Relaxed structures from a DFT study of S on O's site in SiO2 (P3221)

They can include metastable forms and reference structures, such as a clean host or a free molecule. Learned potentials proposed many of the starting structures, and made any amorphous part.

A periodic cell (O107SSi54, charge -2), relaxed in r2SCAN:
162
Lattice="7.3794 -4.2605 -10.8317 0 8.521 -10.8317 7.3794 4.2605 10.8317" pbc="T T T"
O 8.789 5.482 -17.484
O 5.656 3.6 -16.792
Si 6.206 2.213 -16.18
O 7.639 2.426 -15.499
O 7.643 6.026 -15.176
Si 6.21 6.246 -14.475
Si 11.154 6.284 -14.456
Si 8.567 1.848 -14.273
O 5.72 4.863 -13.806
O 10.631 4.9 -13.819
O 8.005 0.57 -13.561
O 8.759 3.111 -13.253
O 6.327 7.356 -13.307
O 11.256 7.407 -13.296
Si 9.704 4.252 -12.663
Si 4.781 4.277 -12.628
Si 6.84 -0.209 -12.381
O 6.199 1.288 -12.036
O 3.824 5.439 -12.032
O 8.787 5.407 -12.006
O 8.178 -0.663 -11.474
O 10.688 3.657 -11.521
O 3.246 7.921 -11.463
O 8.169 7.894 -11.489
O 13.138 7.889 -11.524
O 5.707 3.756 -11.414
O 5.767 -1.071 -11.31
Si 8.585 -2.068 -10.837
Si 6.225 2.328 -10.837
Si 3.771 6.531 -10.84
Si 8.702 6.518 -10.841
O 7.713 2.519 -10.226
O 5.234 6.757 -10.201
O 10.149 6.765 -10.178
O 7.548 -2.66 -9.745
O 10.188 1.812 -9.691
O 2.781 6.022 -9.665
O 7.689 5.993 -9.693
O 12.609 6.037 -9.675
O 5.266 1.906 -9.602
Si 5.957 -2.563 -9.334
Si 8.713 2.012 -9.073
Si 3.799 2.08 -8.982
Si 11.15 6.239 -9.024
Si 1.318 6.26 -9.023
Si 6.25 6.298 -9.03
O 8.254 0.612 -8.422
O 10.633 4.823 -8.446
O 13.137 8.868 -8.384
O 8.351 9.168 -8.431
O 5.704 4.974 -8.295
O 3.362 9.047 -8.297
O 8.744 3.126 -7.894
O 1.375 7.394 -7.876
O 6.39 7.476 -7.941
S 5.717 -1.028 -7.818
O 3.858 3.178 -7.79
O 11.177 7.266 -7.778
Si 9.702 4.25 -7.256
Si 7.363 8.594 -7.297
Si 7.29 0.129 -7.214
Si 12.153 8.426 -7.196
Si 2.305 8.516 -7.188
Si 4.76 4.343 -7.144
O 11.066 1.066 -6.661
O 6.573 1.425 -6.557
O 8.8 5.415 -6.6
O 13.681 5.408 -6.567
O 11.213 9.598 -6.598
O 6.407 9.724 -6.645
O 3.769 5.459 -6.537
O 3.142 -0.668 -6.058
O 8.218 -0.54 -6.061
O 10.638 3.608 -6.107
O 8.238 7.932 -6.105
O 0.791 3.636 -6.043
O 5.688 3.788 -5.938
O 3.082 7.885 -5.919
Si 3.73 -2.046 -5.458
Si 8.686 -1.956 -5.457
Si 11.113 2.192 -5.495
Si 1.329 2.236 -5.444
Si 8.69 6.536 -5.437
Si 6.298 2.419 -5.332
Si 3.622 6.494 -5.296
O 12.633 2.278 -5.002
O 10.125 -1.735 -4.764
O 2.788 2.473 -4.794
O 5.141 -1.766 -4.732
O 10.098 6.735 -4.69
O 5.083 6.772 -4.663
O 7.685 2.714 -4.566
O 7.592 6.061 -4.355
O 5.248 1.757 -4.288
O 10.134 1.781 -4.278
O 12.542 5.933 -4.25
O 10.098 10.195 -4.311
O 5.204 10.268 -4.328
O 2.653 5.887 -4.16
Si 13.62 1.942 -3.757
Si 3.789 1.978 -3.625
Si 6.182 6.248 -3.609
Si 11.128 6.218 -3.551
Si 8.672 10.492 -3.632
Si 8.733 2.048 -3.523
O 13.163 0.557 -3.052
O 3.27 0.592 -2.983
O 8.171 0.624 -2.997
O 5.741 4.835 -2.971
O 8.115 9.115 -2.998
O 10.61 4.848 -2.9
O 13.601 3.215 -2.834
O 3.874 3.084 -2.448
O 6.303 7.326 -2.41
O 11.239 7.368 -2.414
O 8.807 11.579 -2.449
O 8.876 3.04 -2.271
Si 2.314 -0.01 -1.821
Si 7.246 -0.01 -1.833
Si 12.212 0.05 -1.844
Si 4.804 4.228 -1.8
Si 7.227 8.494 -1.798
Si 9.793 4.22 -1.643
O 1.341 1.104 -1.214
O 6.284 1.115 -1.197
O 11.383 1.259 -1.217
O 3.895 5.394 -1.163
O 6.286 9.631 -1.155
O 8.807 5.393 -1.095
O 5.743 3.613 -0.638
O 8.187 7.902 -0.642
O 10.72 3.714 -0.467
Si 6.274 2.22 -0.011
Si 11.705 2.4 -0.015
Si 3.813 6.54 -0.03
Si 8.725 6.535 0.035
Si 6.235 10.778 -0.014
O 7.753 2.409 0.575
O 5.272 6.789 0.614
O 7.702 10.981 0.625
O 2.678 2.317 0.684
O 10.161 6.852 0.697
O 5.232 1.723 1.126
O 10.37 1.86 1.101
O 7.71 6.044 1.198
Si 8.899 2.013 1.675
Si 3.768 1.904 1.788
Si 6.239 6.28 1.806
O 5.665 4.91 2.431
O 10.651 4.962 2.471
O 8.187 9.143 2.472
O 8.781 3.16 2.835
O 3.845 3.068 2.908
O 6.294 7.402 2.964
Si 4.72 4.243 3.562
Si 9.689 4.266 3.557
Si 7.239 8.526 3.632
O 8.761 5.426 4.181
O 5.666 3.654 4.736
Si 6.231 2.286 5.374
O 7.661 2.537 6.074
O 7.722 5.905 6.505

A periodic cell (O107SSi54, charge -1, atomic moments summing to 0.5 μB), relaxed in r2SCAN:
162
Lattice="7.3794 -4.2605 -10.8317 0 8.521 -10.8317 7.3794 4.2605 10.8317" pbc="T T T"
O 8.782 5.453 -17.471
O 5.653 3.686 -17.002
Si 6.222 2.353 -16.314
O 7.673 2.682 -15.681
O 7.655 6.069 -15.172
Si 8.638 2.1 -14.524
Si 6.226 6.247 -14.453
Si 11.167 6.194 -14.483
O 8.039 0.712 -13.98
O 5.795 4.843 -13.775
O 10.641 4.811 -13.841
O 8.724 3.133 -13.281
O 11.241 7.307 -13.323
O 6.332 7.364 -13.284
Si 7.278 0.054 -12.713
Si 9.701 4.251 -12.652
Si 4.814 4.256 -12.633
O 6.345 1.143 -11.97
O 3.88 5.42 -12.024
O 8.807 5.435 -12.022
O 8.417 -0.48 -11.708
O 10.631 3.631 -11.489
O 13.052 7.821 -11.496
O 3.265 7.914 -11.485
O 8.191 7.919 -11.478
O 5.714 3.635 -11.445
Si 3.785 6.529 -10.854
Si 6.256 2.256 -10.806
Si 8.72 6.535 -10.842
Si 13.556 6.486 -10.759
O 7.713 2.531 -10.171
O 5.239 6.76 -10.197
O 10.161 6.77 -10.166
O 7.876 -2.055 -9.655
O 10.172 1.78 -9.653
O 2.776 6.01 -9.706
O 7.702 6.014 -9.7
O 5.248 1.766 -9.641
O 12.585 6.048 -9.541
Si 6.379 -2.765 -9.214
Si 3.806 2.02 -8.967
Si 8.703 1.985 -9.015
Si 11.089 6.211 -8.961
Si 1.33 6.252 -9.035
Si 6.255 6.275 -9.042
O 12.504 8.955 -8.624
O 10.554 4.765 -8.468
O 3.24 9.192 -8.49
O 8.18 0.586 -8.434
O 5.75 4.906 -8.358
O 8.251 9.15 -8.421
O 1.425 7.39 -7.895
O 6.34 7.423 -7.91
O 8.74 3.047 -7.793
O 3.904 3.136 -7.802
O 10.991 7.157 -7.65
S 5.819 -1.317 -7.643
Si 7.3 8.546 -7.262
Si 2.333 8.58 -7.296
Si 7.285 0.05 -7.192
Si 9.683 4.219 -7.219
Si 4.811 4.312 -7.184
Si 11.91 8.445 -7.243
O 11.233 1.164 -6.587
O 6.49 1.318 -6.553
O 8.758 5.37 -6.573
O 13.713 5.434 -6.582
O 3.854 5.469 -6.6
O 6.383 9.705 -6.621
O 11.007 9.539 -6.458
O 8.315 -0.512 -6.056
O 10.664 3.658 -6.06
O 8.195 7.891 -6.089
O 3.303 7.987 -6.136
O 3.139 -0.674 -5.999
O 0.779 3.637 -6.026
O 5.728 3.751 -5.977
Si 8.706 -1.96 -5.468
Si 3.77 6.605 -5.452
Si 3.675 -2.061 -5.36
Si 1.305 2.251 -5.394
Si 11.175 2.272 -5.413
Si 6.294 2.369 -5.36
Si 8.696 6.511 -5.428
O 10.163 -1.809 -4.794
O 2.777 2.491 -4.78
O 12.633 2.493 -4.763
O 5.213 6.812 -4.763
O 5.112 -1.814 -4.679
O 10.131 6.745 -4.741
O 7.704 2.658 -4.632
O 5.25 1.782 -4.265
O 10.16 1.773 -4.262
O 7.667 6.041 -4.272
O 2.727 6.126 -4.316
O 12.629 6.097 -4.294
O 5.239 10.204 -4.304
O 10.077 10.271 -4.147
Si 3.787 1.995 -3.619
Si 8.735 2.034 -3.557
Si 13.622 1.996 -3.579
Si 6.214 6.266 -3.617
Si 11.18 6.269 -3.614
Si 8.625 10.566 -3.539
O 3.257 0.617 -2.974
O 8.174 0.637 -2.978
O 5.69 4.871 -3.001
O 10.714 4.868 -2.965
O 13.07 0.626 -2.935
O 8.047 9.207 -2.9
O 3.849 3.113 -2.452
O 13.711 3.136 -2.442
O 6.286 7.336 -2.409
O 11.245 7.382 -2.442
O 8.705 11.703 -2.395
O 8.882 3.091 -2.349
Si 12.12 -0.05 -1.811
Si 2.312 0.046 -1.786
Si 7.251 0 -1.816
Si 9.847 4.236 -1.752
Si 4.786 4.254 -1.808
Si 7.182 8.496 -1.741
O 11.094 1.035 -1.2
O 6.301 1.133 -1.17
O 3.867 5.4 -1.151
O 1.427 1.215 -1.136
O 8.912 5.373 -1.09
O 6.2 9.551 -1.023
O 5.756 3.641 -0.667
O 10.842 3.608 -0.652
O 8.196 7.87 -0.649
Si 1.451 2.442 -0.063
Si 11.281 2.166 -0.036
Si 6.289 2.265 -0.014
Si 3.789 6.525 0.006
Si 8.749 6.52 0.033
O 12.821 2.169 0.382
O 2.975 2.601 0.488
O 7.774 2.483 0.57
O 5.251 6.768 0.644
O 7.671 10.955 0.644
O 10.177 6.818 0.718
O 5.335 1.79 1.203
O 10.243 1.839 1.168
O 7.713 6.015 1.168
Si 3.831 2.048 1.741
Si 8.766 2.019 1.763
Si 6.256 6.273 1.809
O 5.737 4.893 2.46
O 10.623 4.922 2.515
O 8.229 9.134 2.484
O 3.852 3.14 2.937
O 8.742 3.147 2.921
O 6.322 7.402 2.962
Si 4.78 4.273 3.605
Si 9.67 4.255 3.635
Si 7.258 8.536 3.628
O 8.722 5.399 4.269
O 5.683 3.642 4.786
Si 6.242 2.263 5.402
O 7.664 2.553 6.096
O 7.703 6 6.614

A periodic cell (O107SSi54, charge +1, atomic moments summing to 0.7 μB), relaxed in r2SCAN:
162
Lattice="7.3794 -4.2605 -10.8317 0 8.521 -10.8317 7.3794 4.2605 10.8317" pbc="T T T"
O 8.726 5.454 -17.453
O 5.683 3.645 -16.849
Si 6.23 2.263 -16.208
O 7.682 2.525 -15.565
O 7.663 6.015 -15.102
Si 11.157 6.213 -14.452
Si 8.687 1.986 -14.417
Si 6.207 6.247 -14.445
O 8.151 0.592 -13.802
O 10.611 4.832 -13.829
O 5.689 4.869 -13.794
O 11.212 7.32 -13.278
O 6.274 7.383 -13.302
O 8.77 3.069 -13.219
Si 7.214 -0.012 -12.63
Si 9.697 4.248 -12.629
Si 4.75 4.257 -12.624
O 6.281 1.133 -11.983
O 3.823 5.41 -11.989
O 8.756 5.403 -12.013
O 5.68 3.634 -11.454
O 10.661 3.684 -11.458
O 3.252 7.919 -11.477
O 8.162 7.906 -11.509
O 13.047 7.92 -11.453
O 8.145 -0.62 -11.448
Si 8.687 6.529 -10.854
Si 6.221 2.256 -10.823
Si 3.766 6.536 -10.83
Si 13.593 6.53 -10.826
O 7.691 2.49 -10.199
O 5.231 6.773 -10.202
O 10.147 6.765 -10.207
O 10.187 1.786 -9.683
O 2.761 6.046 -9.662
O 7.689 6.032 -9.683
O 12.6 6.024 -9.656
O 7.744 -2.525 -9.645
O 5.242 1.742 -9.631
Si 6.223 -2.499 -9.198
Si 8.731 2.029 -9.062
Si 3.786 2.029 -8.979
Si 11.129 6.238 -9.038
Si 1.3 6.279 -9.022
Si 6.233 6.277 -9.037
O 8.241 0.609 -8.409
O 5.707 4.897 -8.388
O 10.609 4.851 -8.406
O 13.105 8.997 -8.397
O 3.248 9.149 -8.386
O 8.188 9.141 -8.395
O 8.761 3.101 -7.858
O 1.358 7.404 -7.861
O 6.303 7.394 -7.872
O 3.892 3.124 -7.798
O 11.175 7.335 -7.843
S 5.709 -0.974 -7.734
Si 4.768 4.339 -7.199
Si 9.685 4.263 -7.217
Si 2.297 8.548 -7.226
Si 7.243 8.534 -7.231
Si 12.12 8.456 -7.197
Si 7.388 0.235 -7.115
O 11.191 1.146 -6.562
O 8.746 5.411 -6.589
O 13.679 5.428 -6.559
O 3.799 5.489 -6.618
O 6.309 9.687 -6.601
O 11.22 9.66 -6.611
O 6.524 1.441 -6.547
O 8.176 7.918 -6.063
O 3.174 -0.646 -6.024
O 8.176 -0.59 -6.01
O 0.783 3.665 -6.035
O 10.617 3.655 -6.047
O 5.693 3.827 -5.968
O 3.203 7.96 -6.023
Si 3.729 -2.032 -5.409
Si 8.694 -2.013 -5.402
Si 1.298 2.278 -5.399
Si 11.139 2.272 -5.401
Si 8.688 6.531 -5.421
Si 3.748 6.568 -5.41
Si 6.274 2.478 -5.32
O 5.209 -1.785 -4.801
O 10.151 -1.787 -4.777
O 2.766 2.506 -4.775
O 12.602 2.495 -4.765
O 5.213 6.792 -4.772
O 10.152 6.753 -4.779
O 7.704 2.708 -4.63
O 5.239 1.815 -4.275
O 7.681 6.045 -4.255
O 5.237 10.252 -4.26
O 10.131 1.782 -4.234
O 2.759 6.027 -4.249
O 12.608 6.016 -4.217
O 10.141 10.223 -4.238
Si 3.775 2.018 -3.613
Si 13.6 1.986 -3.599
Si 6.219 6.274 -3.615
Si 11.139 6.256 -3.599
Si 8.682 10.504 -3.6
Si 8.7 2.046 -3.541
O 3.269 0.623 -2.982
O 8.123 0.639 -3.006
O 13.064 0.6 -2.968
O 5.71 4.874 -2.991
O 10.613 4.871 -2.958
O 8.152 9.131 -2.951
O 8.771 11.64 -2.455
O 3.835 3.128 -2.439
O 13.659 3.093 -2.421
O 6.29 7.368 -2.424
O 11.192 7.373 -2.431
O 8.797 3.084 -2.313
Si 2.329 0.006 -1.821
Si 7.211 0.008 -1.827
Si 12.117 -0.029 -1.821
Si 4.782 4.274 -1.811
Si 9.719 4.279 -1.752
Si 7.22 8.518 -1.782
O 11.117 1.1 -1.229
O 1.387 1.153 -1.177
O 6.281 1.151 -1.175
O 3.862 5.439 -1.18
O 6.284 9.676 -1.16
O 8.796 5.428 -1.109
O 5.713 3.657 -0.642
O 10.689 3.663 -0.607
O 8.157 7.921 -0.605
Si 11.114 2.212 -0.065
Si 1.35 2.268 -0.016
Si 6.238 2.269 -0.009
Si 3.817 6.553 -0.011
Si 8.705 6.553 0.048
O 12.653 2.308 0.471
O 2.793 2.516 0.64
O 7.713 2.49 0.61
O 5.272 6.774 0.641
O 7.672 11.045 0.646
O 10.165 6.801 0.695
O 5.252 1.774 1.174
O 10.18 1.77 1.173
O 7.718 6.034 1.217
Si 3.792 2.008 1.812
Si 8.699 2.003 1.792
Si 6.245 6.273 1.832
O 5.704 4.894 2.469
O 10.644 4.902 2.504
O 8.159 9.158 2.457
O 8.748 3.138 2.941
O 3.836 3.125 2.98
O 6.29 7.395 2.994
Si 4.767 4.272 3.629
Si 9.655 4.273 3.63
Si 7.23 8.54 3.628
O 8.728 5.423 4.26
O 5.694 3.653 4.8
Si 6.235 2.263 5.415
O 7.694 2.495 6.06
O 7.685 6.022 6.6

A periodic cell (O47SSi24, charge +2), relaxed in r2SCAN:
72
Lattice="-4.9196 -8.521 0 -9.8392 0 0 0 0 -10.8317" pbc="T T T"
Si -6.197 -1.867 -10.814
Si -1.201 -1.817 -10.77
O -7.338 -6.213 -10.297
O -4.768 -1.608 -10.106
O -12.341 -5.987 -10.022
O -9.668 -1.495 -10.02
Si -6.535 -7.518 -9.905
O -4.967 -6.931 -9.761
O -9.857 -6.685 -9.847
O -2.315 -2.371 -9.786
O -7.225 -2.464 -9.719
Si -11.206 -6.506 -8.981
Si -8.621 -2.208 -8.962
Si -3.748 -2.238 -9.039
O -6.928 -8.266 -8.59
O -4.161 -3.724 -8.582
O -9.217 -3.617 -8.463
O -11.632 -7.908 -8.336
S -4.778 -6.527 -7.97
O -11.008 -5.419 -7.818
O -3.692 -1.361 -7.685
O -8.472 -1.195 -7.717
Si -4.79 -4.457 -7.316
Si -10.031 -4.28 -7.223
Si -2.754 -0.151 -7.175
Si -7.389 -0.166 -7.092
O -8.505 -7.439 -6.572
O -5.85 -3.515 -6.558
O -10.951 -3.159 -6.526
O -6.236 -0.939 -6.299
O -8.986 -4.904 -6.158
O -3.909 -5.131 -6.145
O -1.681 -0.648 -6.086
O -13.043 -7.709 -6.044
Si -5.887 -2.272 -5.485
Si -8.469 -6.256 -5.45
Si -10.922 -1.996 -5.408
Si -13.229 -6.354 -5.208
O -6.944 -6.09 -4.928
O -9.424 -1.724 -4.891
O -4.466 -2.011 -4.755
O -11.826 -5.835 -4.654
O -6.988 -2.573 -4.347
O -9.384 -6.615 -4.151
O -4.494 -6.615 -4.065
O -1.979 -2.454 -4.131
Si -8.418 -2.187 -3.718
Si -6.025 -6.372 -3.632
Si -10.837 -6.343 -3.489
Si -3.46 -2.301 -3.527
O -8.989 -3.502 -2.975
O -11.407 -7.7 -2.834
O -6.555 -7.703 -2.848
O -3.952 -3.618 -2.741
O -6.12 -5.142 -2.59
O -8.337 -1.013 -2.61
O -3.421 -1.098 -2.403
O -10.871 -5.197 -2.345
Si -7.656 -8.293 -1.867
Si -12.449 -8.396 -1.828
Si -5.162 -4.118 -1.794
Si -9.965 -3.982 -1.808
O -8.72 -7.227 -1.317
O -13.526 -7.322 -1.213
O -6.036 -2.899 -1.218
O -10.854 -2.725 -1.238
O -9.118 -4.619 -0.569
O -6.739 -0.464 -0.552
O -4.492 -4.891 -0.528
O -1.773 -0.172 -0.368
Si -3.802 -6.233 -0.052
Si -8.84 -6.128 -0.109

A periodic cell (O47SSi24, charge +2), relaxed in r2SCAN:
72
Lattice="-4.9196 -8.521 0 -9.8392 0 0 0 0 -10.8317" pbc="T T T"
Si -3.656 -6.141 -10.79
Si -10.886 -2.184 -10.717
O -7.139 -6.206 -10.558
O -4.496 -1.69 -10.346
O -12.024 -5.975 -10.167
O -9.479 -2.178 -9.889
O -9.545 -6.869 -9.799
O -6.852 -2.611 -9.814
O -2.147 -2.686 -9.652
O -4.711 -6.366 -9.537
Si -6.267 -6.535 -9.292
Si -10.939 -6.48 -9.094
Si -3.593 -2.239 -9.131
Si -8.185 -2.343 -8.998
O -6.634 -7.756 -8.352
O -4.285 -3.551 -8.45
O -11.455 -7.757 -8.277
O -10.666 -5.227 -8.094
O -8.32 -3.906 -8.113
O -3.494 -1.128 -7.966
O -8.098 -1.271 -7.833
S -7.007 -4.997 -7.717
Si -12.365 -8.463 -7.156
Si -7.568 -8.503 -7.232
Si -5.129 -3.922 -7.16
Si -9.821 -4.312 -7.13
O -10.509 -2.921 -6.804
O -13.553 -7.487 -6.68
O -8.584 -7.458 -6.546
O -5.809 -2.716 -6.418
O -4.47 -5.052 -6.273
O -1.637 -0.577 -6.137
O -9.188 -5.007 -5.86
O -6.551 -0.336 -5.87
Si -3.804 -6.35 -5.535
Si -10.885 -1.944 -5.53
Si -8.697 -6.454 -5.276
Si -5.991 -1.677 -5.174
O -12.166 -6.026 -4.972
O -9.535 -1.64 -4.723
O -7.259 -6.259 -4.608
O -2.167 -2.671 -4.619
O -4.538 -1.492 -4.516
O -4.723 -6.815 -4.316
O -9.79 -6.924 -4.21
O -7.058 -2.294 -4.142
Si -11.262 -6.491 -3.699
Si -3.459 -2.381 -3.681
Si -6.115 -6.635 -3.534
Si -8.562 -2.195 -3.55
O -4.128 -3.784 -3.233
O -9.071 -3.649 -3.078
O -11.89 -7.763 -2.94
O -6.424 -8.032 -2.805
O -11.156 -5.246 -2.68
O -6.011 -5.437 -2.459
O -3.06 -1.575 -2.352
O -8.601 -1.186 -2.284
Si -10.043 -4.321 -1.979
Si -5.02 -4.268 -1.966
Si -12.629 -8.491 -1.708
Si -2.402 -0.264 -1.703
O -5.867 -3.014 -1.388
O -8.521 -7.803 -1.23
O -10.787 -3.188 -1.121
O -9.151 -5.207 -0.977
O -13.566 -7.45 -0.898
O -4.078 -4.817 -0.761
O -6.62 -0.574 -0.66
O -1.476 -0.714 -0.432
Si -8.647 -6.533 -0.266
Si -5.939 -1.953 -0.186

A periodic cell (O107SSi54, charge +2), relaxed in r2SCAN:
162
Lattice="7.3794 -4.2605 -10.8317 0 8.521 -10.8317 7.3794 4.2605 10.8317" pbc="T T T"
O 8.724 5.395 -17.521
O 5.696 3.651 -16.94
Si 6.237 2.263 -16.301
Si 3.694 6.405 -16.145
O 7.699 2.518 -15.675
O 7.636 6.016 -15.178
Si 11.068 6.199 -14.629
Si 8.701 1.997 -14.517
Si 6.217 6.23 -14.453
O 10.503 4.821 -14.005
O 8.206 0.572 -13.945
O 5.725 4.831 -13.829
O 11.254 7.25 -13.421
O 8.714 3.063 -13.297
O 6.291 7.357 -13.303
Si 7.285 -0.041 -12.777
Si 4.742 4.24 -12.694
Si 9.661 4.251 -12.744
O 6.346 1.12 -12.138
O 3.819 5.394 -12.058
O 8.753 5.432 -12.122
O 8.205 -0.597 -11.565
O 10.642 3.692 -11.579
O 13.048 7.865 -11.577
O 5.644 3.605 -11.509
O 3.251 7.899 -11.513
O 8.176 7.928 -11.532
Si 6.323 2.251 -10.992
Si 3.774 6.51 -10.886
Si 8.708 6.525 -10.933
Si 8.705 -1.939 -10.84
O 7.766 2.557 -10.358
O 5.24 6.725 -10.257
O 10.173 6.759 -10.299
O 5.404 1.694 -9.751
O 7.719 5.996 -9.769
O 10.179 1.808 -9.735
O 2.768 5.998 -9.728
O 12.63 6.063 -9.68
O 7.655 -2.248 -9.585
Si 6.094 -2.359 -9.334
Si 8.717 2.084 -9.143
Si 1.31 6.262 -9.092
Si 6.281 6.285 -9.105
Si 11.145 6.278 -9.104
Si 4.034 1.991 -9.006
O 8.088 0.71 -8.492
O 3.25 9.115 -8.461
O 5.777 4.929 -8.38
O 10.614 4.912 -8.444
O 8.344 9.206 -8.368
O 13.059 9.259 -8.345
O 3.943 0.4 -8.137
O 11.193 7.43 -7.961
O 6.386 7.463 -8.008
O 8.739 3.158 -7.944
O 1.392 7.353 -7.903
S 5.287 -0.736 -7.809
O 4.05 3.076 -7.84
Si 9.679 4.299 -7.28
Si 2.321 8.512 -7.284
Si 7.306 8.572 -7.297
Si 7.2 0.332 -7.227
Si 4.833 4.371 -7.204
Si 12.096 8.518 -7.222
O 3.819 5.495 -6.665
O 6.371 9.758 -6.74
O 11.156 1.129 -6.621
O 6.394 1.518 -6.567
O 8.735 5.435 -6.637
O 13.675 5.425 -6.649
O 11.139 9.633 -6.556
O 7.899 -0.712 -6.257
O 0.811 3.68 -6.152
O 10.607 3.656 -6.126
O 8.141 7.931 -6.074
O 3.261 7.966 -6.088
O 3.1 -0.708 -5.879
O 5.686 3.886 -5.919
Si 8.602 -2.018 -5.535
Si 1.37 2.316 -5.529
Si 11.12 2.273 -5.477
Si 8.681 6.543 -5.459
Si 3.794 6.584 -5.45
Si 6.219 2.513 -5.285
O 10.041 -1.685 -4.892
O 10.164 6.788 -4.867
O 5.164 -1.811 -4.757
O 12.588 2.484 -4.846
O 2.752 2.583 -4.758
O 5.254 6.795 -4.788
O 7.677 2.68 -4.662
O 5.117 10.175 -4.48
O 5.186 1.828 -4.255
O 10.108 1.783 -4.313
O 7.714 6.029 -4.272
O 12.614 6.023 -4.305
O 2.796 6.063 -4.297
O 10.093 10.159 -4.163
Si 13.646 1.924 -3.763
Si 11.141 6.261 -3.694
Si 3.723 2.043 -3.581
Si 8.692 2.02 -3.596
Si 6.249 6.242 -3.628
Si 8.62 10.462 -3.557
O 13.121 0.547 -3.099
O 8.119 0.612 -3.062
O 10.582 4.872 -3.086
O 3.143 0.67 -2.971
O 5.7 4.835 -3.048
O 8.151 9.072 -2.91
O 13.794 3.024 -2.58
O 11.192 7.349 -2.497
O 3.816 3.124 -2.393
O 8.794 3.058 -2.367
O 6.35 7.267 -2.374
O 8.706 11.63 -2.44
Si 12.15 -0.093 -1.976
Si 7.218 0.005 -1.857
Si 9.729 4.264 -1.863
Si 2.257 -0.002 -1.791
Si 4.791 4.28 -1.828
Si 7.275 8.422 -1.725
O 11.096 1.031 -1.447
O 6.294 1.162 -1.219
O 3.872 5.451 -1.222
O 1.308 1.096 -1.06
O 8.831 5.381 -1.145
O 6.325 9.57 -1.113
O 10.742 3.63 -0.765
O 5.749 3.679 -0.672
O 8.277 7.843 -0.569
Si 11.11 2.143 -0.297
Si 3.797 6.584 -0.08
Si 6.243 2.277 -0.049
Si 6.236 10.774 -0.045
Si 8.717 6.425 0.072
O 12.66 2.227 0.195
O 2.772 2.534 0.638
O 7.719 2.481 0.586
O 5.244 6.818 0.591
O 7.689 11.085 0.592
O 10.156 6.424 0.871
O 10.226 1.719 0.984
O 5.243 1.788 1.121
O 7.65 5.944 1.166
Si 8.792 2.004 1.677
Si 3.79 1.994 1.78
Si 6.19 6.258 1.773
O 8.14 9.132 2.345
O 5.638 4.882 2.399
O 9.019 3.252 2.713
O 6.282 7.369 2.941
O 3.835 3.077 2.977
Si 7.218 8.538 3.532
Si 4.745 4.26 3.588
Si 9.826 4.21 3.672
O 9.084 5.566 4.029
O 5.724 3.684 4.748
Si 6.21 2.254 5.331
O 7.632 2.429 6.09
O 7.679 5.906 6.313
